Crystal record: Cu3InSb2 (Cmcm)

This crystal was modelled from Au3InBi2 (Cmcm) by replacing Bi by Sb, then replacing Au by Cu.

How was it computed?
The geometry is from r2SCAN (VASP, 500 eV cutoff) under symmetry constraints. Single-point runs followed with the hybrid HSE06 (VASP). Values from PBEsol (VASP) and the machine-learned potential PET-OMAD-S follow a separate relaxation.

Computing times, on virtual CPUs of a shared Intel Xeon server
Method | k-points | One run
r2SCAN (VASP) | 6×6×7 | not given
r2SCAN (GPAW) | 6×6×7 | 5.8 min on 8 CPUs
PBEsol (VASP) | 6×6×7 | not given
MS-B86bl (VASP) | 6×6×7 | not given
HSE06 (VASP) | 6×6×6 | not given
PET-OMAD-S | n/a | under 1 s on 1 CPU
One run is the wall time to compute the 12-atom cell from scratch, at fixed geometry with those k-points, plus any analysis of its bands, orbitals and charges, which differs between methods. HSE06 (VASP) takes its exact exchange from every second k-point along each axis.

HSE06 tends to make a metal's bands too wide and its moments too large, so a GGA is often nearer to measurement. The density of states is a broadened average over interpolated bands, and can be 20% or more from the value at the Fermi level itself. The k-mesh alone can make changes of about 3% in the density of states, so its trend here is hardly resolved.

Where are the atoms?
The crystal is orthorhombic, Cmcm (No. 63), with a = 12.472 Å, b = 7.229 Å, c = 5.043 Å. Its sites are In 4c (0, 0.338, 1/4); Cu 4a (0, 0, 0), 8e (0.3264, 0, 0); Sb 8g (0.3379, 0.327, 1/4).

What does the calculation predict?
Method | Formation energy (eV/atom) | Volume per atom (Å³) | Bulk modulus (GPa) | Density of states within 0.4 eV of E_F (states/eV per atom)
r2SCAN | −0.003 | 18.95 | n/a | 0.36
HSE06 | n/a | n/a | n/a | 0.29
PBEsol | −0.016 | 18.56 | n/a | 0.37
PET-OMAD-S | −0.019 | 18.52 | 84 | n/a

It has no band gap in r2SCAN. It has none in HSE06 either.

What is known of its stability?
At 0 K, PET-OMAD-S finds no imaginary vibration in a supercell of 24 atoms.